Relaxed structures: SrPb2Ti3O9

In SrPb2Ti3O9, one Ti atom in 6 (site 2 of 3) was replaced by Zr, Nb or Sn. All runs used one cell of 30 atoms, in which the atoms and the lattice relaxed.

SrPb2Ti3O9 (Pm), relaxed in r2SCAN:
{"group": "Pm", "cell": {"a": 5.694, "b": 3.887, "c": 8.817, "beta": 105.13}, "sites": [["O", "1a", 0.165, 0, 0.3265], ["O", "1a", 0.4933, 0, 0.0027], ["O", "1a", 0.8379, 0, 0.6664], ["O", "1b", 0.0018, 0.5, 0.4991], ["O", "1b", 0.1583, 0.5, 0.8398], ["O", "1b", 0.3338, 0.5, 0.1671], ["O", "1b", 0.4963, 0.5, 0.4973], ["O", "1b", 0.6617, 0.5, 0.8311], ["O", "1b", 0.8388, 0.5, 0.1565], ["Pb", "1a", 0.2495, 0, 0.6287], ["Pb", "1a", 0.5875, 0, 0.2964], ["Sr", "1a", 0.949, 0, 0.9731], ["Ti", "1b", 0.1149, 0.5, 0.3084], ["Ti", "1b", 0.4547, 0.5, 0.9725], ["Ti", "1b", 0.777, 0.5, 0.6443]]}

SrPb2Ti3O9 (Pm), relaxed in PBEsol:
{"group": "Pm", "cell": {"a": 5.619, "b": 3.885, "c": 8.763, "beta": 106.44}, "sites": [["O", "1a", 0.1615, 0, 0.3243], ["O", "1a", 0.4907, 0, 0.9999], ["O", "1a", 0.8354, 0, 0.6658], ["O", "1b", 0.1531, 0.5, 0.8345], ["O", "1b", 0.3276, 0.5, 0.1635], ["O", "1b", 0.4919, 0.5, 0.4939], ["O", "1b", 0.661, 0.5, 0.8305], ["O", "1b", 0.83, 0.5, 0.1551], ["O", "1b", 0.9995, 0.5, 0.498], ["Pb", "1a", 0.2597, 0, 0.6337], ["Pb", "1a", 0.5955, 0, 0.3013], ["Sr", "1a", 0.9543, 0, 0.9765], ["Ti", "1b", 0.1181, 0.5, 0.3107], ["Ti", "1b", 0.458, 0.5, 0.9751], ["Ti", "1b", 0.7832, 0.5, 0.647]]}

SrPb2Ti3O9 (Pm), relaxed in r2SCAN+SOC:
{"group": "Pm", "cell": {"a": 5.723, "b": 3.879, "c": 8.829, "beta": 104.42}, "sites": [["O", "1a", 0.1676, 0, 0.3275], ["O", "1a", 0.4952, 0, 0.0043], ["O", "1a", 0.8393, 0, 0.6667], ["O", "1b", 0.003, 0.5, 0.4997], ["O", "1b", 0.1597, 0.5, 0.8433], ["O", "1b", 0.3388, 0.5, 0.1695], ["O", "1b", 0.4975, 0.5, 0.4985], ["O", "1b", 0.6617, 0.5, 0.8314], ["O", "1b", 0.8448, 0.5, 0.1562], ["Pb", "1a", 0.243, 0, 0.626], ["Pb", "1a", 0.5836, 0, 0.294], ["Sr", "1a", 0.9449, 0, 0.9708], ["Ti", "1b", 0.1143, 0.5, 0.3075], ["Ti", "1b", 0.4531, 0.5, 0.9714], ["Ti", "1b", 0.7732, 0.5, 0.6429]]}

Zr substituting for Ti (site 2 of 3) in SrPb2Ti3O9 (Pm), 1 in 6, relaxed in r2SCAN:
30
Lattice="-5.6994 3.9281 0.4335 -5.6994 -3.9281 0.4335 3.0516 0 8.3709" pbc="T T T"
Ti -3.012 -1.964 0.263
O -4.338 -1.964 1.471
O -4.311 1.964 1.467
O -7.158 -1.964 1.69
O -7.145 1.964 1.768
O 0.119 -0.078 2.596
O -5.58 0.078 3.03
Zr -5.835 -1.964 3.267
Pb -3.099 0.061 3.272
Ti -5.893 1.964 3.284
Pb -8.798 -0.061 3.705
O -1.465 1.964 4.289
O -4.089 -1.964 4.434
O -4.18 1.964 4.426
O -7.033 1.964 4.643
O -2.719 -0.003 5.818
Pb -0.206 -0.025 5.904
Ti -2.92 1.964 5.942
Ti -2.916 -1.964 5.978
O -8.419 0.003 6.251
Pb -5.905 0.025 6.338
O -1.256 -1.964 7.036
O -1.284 1.964 7.057
O -4.061 -1.964 7.333
O -4.063 1.964 7.343
O 0.125 -0.013 8.326
Sr 2.838 -0.03 8.353
Ti 0.004 1.964 8.591
O -5.575 0.013 8.76
Sr -2.861 0.03 8.786

Nb substituting for Ti (site 2 of 3) in SrPb2Ti3O9 (Pm), 1 in 6, relaxed in r2SCAN:
30
Lattice="-5.6476 3.9349 0.3783 -5.6476 -3.9349 0.3783 3.1019 0 8.3028" pbc="T T T"
Ti -2.963 -1.967 0.224
O -4.297 -1.967 1.48
O -4.278 1.967 1.467
O -7.056 -1.967 1.68
O -7.057 1.967 1.695
O 0.102 -0.006 2.596
O -5.545 0.006 2.975
Nb -5.747 -1.967 3.149
Pb -3.024 0.021 3.16
Ti -5.768 1.967 3.174
Pb -8.672 -0.021 3.539
O -4.082 -1.967 4.313
O -4.086 1.967 4.317
O -6.975 -1.967 4.549
O -6.946 1.967 4.537
O -2.653 0.002 5.701
Pb -0.128 -0.04 5.829
Ti -2.855 1.967 5.845
Ti -2.831 -1.967 5.858
O -8.301 -0.002 6.08
Pb -5.776 0.04 6.207
O -1.213 -1.967 6.976
O -1.232 1.967 6.986
O -3.993 -1.967 7.23
O -4.016 1.967 7.232
O 0.206 -0.006 8.267
Sr 2.906 -0.02 8.267
Ti 0.085 1.967 8.48
O -5.441 0.006 8.645
Sr -2.742 0.02 8.646

Nb substituting for Ti (site 2 of 3) in SrPb2Ti3O9 (Pm), 1 in 6, relaxed in PBEsol:
30
Lattice="-5.5573 3.9322 0.2809 -5.5573 -3.9322 0.2809 3.1896 0 8.2139" pbc="T T T"
O -4.23 -1.966 1.432
O -4.231 1.966 1.443
O -6.974 -1.966 1.581
O -6.962 1.966 1.588
O 0.044 -0.009 2.603
O -5.513 0.009 2.884
Nb -5.543 -1.966 2.952
Pb -2.776 -0.004 2.977
Ti -5.54 1.966 2.968
Pb -8.333 0.004 3.258
O -1.294 -1.966 4.102
O -1.309 1.966 4.12
O -4.028 -1.966 4.239
O -4.042 1.966 4.241
O -2.59 0.002 5.606
Pb 0.117 -0.036 5.647
Ti -2.647 1.966 5.632
Ti -2.616 -1.966 5.661
O -8.148 -0.002 5.887
Pb -5.44 0.036 5.928
O -1.143 -1.966 6.906
O -1.169 1.966 6.918
O -3.905 -1.966 7.061
O -3.916 1.966 7.064
Sr 3.069 -0.016 8.111
O 0.304 -0.002 8.181
Ti 0.338 -1.966 8.297
Ti 0.26 1.966 8.276
Sr -2.489 0.016 8.392
O -5.254 0.002 8.462

Nb substituting for Ti (site 2 of 3) in SrPb2Ti3O9 (Pm), 1 in 6, relaxed in r2SCAN+SOC:
30
Lattice="-5.6567 3.9336 0.3927 -5.6567 -3.9336 0.3927 3.0865 0 8.3131" pbc="T T T"
Ti -2.974 -1.967 0.241
O -4.313 -1.967 1.48
O -4.29 1.967 1.465
O -7.07 -1.967 1.698
O -7.07 1.967 1.714
O 0.106 -0.006 2.596
O -5.551 0.006 2.989
Nb -5.77 -1.967 3.173
Pb -3.054 0.027 3.192
Ti -5.795 1.967 3.197
Pb -8.71 -0.027 3.585
O -4.092 -1.967 4.328
O -4.094 1.967 4.329
O -6.991 -1.967 4.568
O -6.962 1.967 4.557
O -2.663 0.002 5.716
Ti -2.854 -1.967 5.879
Pb -0.156 -0.043 5.857
Ti -2.874 1.967 5.871
O -8.32 -0.002 6.108
Pb -5.813 0.043 6.249
O -1.219 -1.967 6.983
O -1.241 1.967 6.993
O -3.997 -1.967 7.259
O -4.021 1.967 7.26
O 0.187 -0.007 8.274
Sr 2.882 -0.02 8.287
Ti 0.063 1.967 8.503
O -5.469 0.007 8.667
Sr -2.774 0.02 8.68

Sn substituting for Ti (site 2 of 3) in SrPb2Ti3O9 (Pm), 1 in 6, relaxed in r2SCAN:
30
Lattice="-5.6713 3.9294 0.178 -5.6713 -3.9294 0.178 3.4156 0 8.3963" pbc="T T T"
O -7.045 -1.965 1.497
O -4.134 -1.965 1.476
O -6.969 1.965 1.528
O -4.16 1.965 1.528
Pb -2.941 0.101 2.577
O 0.218 -0.059 2.747
Pb -8.613 -0.101 2.755
Ti -5.737 1.965 2.827
Sn -5.605 -1.965 2.901
O -5.453 0.059 2.925
O -4.002 -1.965 4.314
O -3.97 1.965 4.344
O -1.139 1.965 4.36
O -6.799 1.965 4.454
Pb -0.026 -0.05 5.454
Ti -2.725 -1.965 5.584
Pb -5.697 0.05 5.632
Ti -2.708 1.965 5.593
O -2.437 -0.016 5.758
O -8.108 0.016 5.937
O -3.811 -1.965 7.146
O -0.993 -1.965 7.108
O -3.802 1.965 7.178
O -1.012 1.965 7.166
Sr 3.194 0.001 8.196
Ti 0.4 -1.965 8.272
Ti 0.411 1.965 8.274
Sr -2.478 -0.001 8.374
O 0.52 -0.005 8.455
O -5.152 0.005 8.633

Sn substituting for Ti (site 2 of 3) in SrPb2Ti3O9 (Pm), 1 in 6, relaxed in PBEsol:
30
Lattice="-5.6307 3.9228 0.208 -5.6307 -3.9228 0.208 3.3441 0 8.3133" pbc="T T T"
O -7.029 -1.961 1.522
O -4.13 -1.961 1.464
O -6.952 1.961 1.539
O -4.156 1.961 1.52
Pb -2.925 0.105 2.603
O 0.196 -0.064 2.709
Pb -8.555 -0.105 2.811
Ti -5.71 1.961 2.847
Sn -5.574 -1.961 2.917
O -5.434 0.064 2.917
O -3.98 -1.961 4.295
O -3.975 1.961 4.31
O -1.161 1.961 4.336
O -6.775 1.961 4.452
Pb -0.024 -0.05 5.444
Ti -2.704 -1.961 5.582
Ti -2.704 1.961 5.576
Pb -5.654 0.05 5.652
O -2.457 -0.011 5.732
O -8.088 0.011 5.94
O -1.036 -1.961 7.028
O -3.821 -1.961 7.116
O -3.82 1.961 7.139
O -1.06 1.961 7.093
Sr 3.131 -0.005 8.124
Ti 0.358 -1.961 8.222
Ti 0.363 1.961 8.221
Sr -2.5 0.005 8.332
O 0.464 -0.005 8.364
O -5.167 0.005 8.572

Sn substituting for Ti (site 2 of 3) in SrPb2Ti3O9 (Pm), 1 in 6, relaxed in r2SCAN+SOC:
30
Lattice="-5.6845 3.9263 0.1584 -5.6845 -3.9263 0.1584 3.4537 0 8.4328" pbc="T T T"
O -7.038 -1.963 1.475
O -4.122 -1.963 1.48
O -6.956 1.963 1.506
O -4.149 1.963 1.535
Pb -2.944 0.105 2.546
Pb -8.629 -0.105 2.704
O 0.235 -0.059 2.765
Ti -5.737 1.963 2.807
Sn -5.607 -1.963 2.889
O -5.45 0.059 2.923
O -4.004 -1.963 4.319
O -3.965 1.963 4.352
O -1.12 1.963 4.378
O -6.8 1.963 4.451
Pb -0.034 -0.054 5.447
Ti -2.728 -1.963 5.575
Pb -5.719 0.054 5.605
Ti -2.709 1.963 5.594
O -2.419 -0.018 5.77
O -8.103 0.018 5.928
O -0.972 -1.963 7.148
O -3.795 -1.963 7.156
O -3.785 1.963 7.191
O -0.988 1.963 7.204
Sr 3.225 0.004 8.222
Ti 0.427 -1.963 8.29
Ti 0.446 1.963 8.284
Sr -2.459 -0.004 8.38
O 0.555 -0.003 8.498
O -5.13 0.003 8.656
